CrCoNi2 (P4/mmm)

This crystal was modelled from CrCoPt2 (P4/mmm) by replacing Pt by Ni.

How was it computed?
We optimised the atoms and lattice with plane-wave r2SCAN in our DFT code, keeping the symmetry. For comparison we relaxed it with the machine-learned potential MACE-MPA-0 and MS-PBEl (VASP).

Computing times, on virtual CPUs of a shared AMD EPYC server
Method | k-points | One run
r2SCAN (our DFT code) | 10×10×10 | 66 s on 1 CPU
r2SCAN+SOC (VASP) | 10×10×10 | not given
MS-PBEl (VASP) | 10×10×10 | not given
r2SCAN (our DFT code, second run) | 10×10×10 | 42 s on 1 CPU
RPA@PBEsol (VASP) | n/a | not given
MACE-MPA-0 | n/a | under 1 s on 1 CPU
PBEsol+DMFT (w2dynamics) | 18×18×16 | not given
One run is the wall time to compute the 4-atom cell from scratch, at fixed geometry with those k-points, plus any analysis of its bands, orbitals and charges, which differs between methods. The RPA's time for a cell covers about twenty starts of its program, on the primitive cell and several k-meshes, which count as one run. DMFT's k-points and times are for primitive cells, which can have fewer atoms, and one run covers its bands and all the iterations of its loop.

r2SCAN tends to overstate a metal's moments. MS-PBEl is a meta-GGA “made simple”, meant for molecules on metals. Bulk CrCoNi2 was computed with parallel spins. At its relaxed geometry under PBEsol, the lower of two antiparallel starts ends about 50 meV per magnetic atom higher, and no other order was tried. That test may not hold for r2SCAN, which finds much larger moments.

What does the calculation predict?
Formation energy (eV/atom): r2SCAN gives 0.120, MACE-MPA-0 gives 0.034, MS-PBEl gives 0.060
Spin moment per atom (μB): r2SCAN gives 0.97, MS-PBEl gives 0.93
Volume per atom (Å³): r2SCAN gives 10.91, MACE-MPA-0 gives 11.20, MS-PBEl gives 10.86
Bulk modulus (GPa): MACE-MPA-0 gives 212

It has no band gap in r2SCAN, and the states at the Fermi level are mainly Cr d, Ni d and Co d. The hybrid HSE06 in our DFT code has no result, as it relaxes the crystal to another structure. The hybrid HISS in our DFT code has no result, as it relaxes the crystal to another structure. Dynamical mean-field theory (PBEsol+DMFT in w2dynamics; U = 7.3 eV and J = 0.88 eV on Co d; U = 4.5 eV and J = 0.7 eV on Cr d; U = 8.5 eV and J = 0.93 eV on Ni d) describes the paramagnet at 600 K. Such results depend on U and J. The paramagnet is a metal whose quasiparticles are damped, so its mass enhancement is rough. It has a mass enhancement of 2.9 and unscreened d moments of up to 2.0 μB.

What is known of its stability?
At 0 K, r2SCAN finds no imaginary vibration at the zone centre. In r2SCAN it is unstable against its elements. The RPA's numerical error is about 5 meV per atom in a crystal with a clear gap and 15 in one without (40 in a magnetic metal), or at times three times that, so it doesn't resolve smaller differences. Its formation energies count from magnetic elements whose own energies can be 0.1 to 0.2 eV per atom off. In RPA@PBEsol (VASP), at the r2SCAN geometry and so with some strain energy, this crystal's formation energy from the elements is 0.074 eV/atom.

Where are the atoms?
The crystal is tetragonal (P4/mmm). Its primitive cell in JSON:
{"lattice_angstrom": [[3.4919, 0.0, 0.0], [0.0, 3.4919, 0.0], [0.0, 0.0, 3.5792]], "species": ["Cr", "Co", "Ni", "Ni"], "fractional": [[0.0, 0.0, 0.0], [0.5, 0.5, 0.0], [0.0, 0.5, 0.5], [0.5, 0.0, 0.5]]}